Relaxed structures: WC

In WC, every C atom was replaced by N, Si or Ge. Each began in the structure of WC, and the atoms and the lattice relaxed within its symmetry.

WGe (P-6m2), relaxed in PBEsol (VASP):
{"group": "P-6m2", "cell": {"a": 3.173, "c": 3.584}, "sites": [["Ge", "1f", "2/3", "1/3", 0.5], ["W", "1a", 0, 0, 0]]}

WGe (P-6m2), relaxed in r2SCAN (GPAW):
{"group": "P-6m2", "cell": {"a": 3.212, "c": 3.556}, "sites": [["Ge", "1f", "2/3", "1/3", 0.5], ["W", "1a", 0, 0, 0]]}
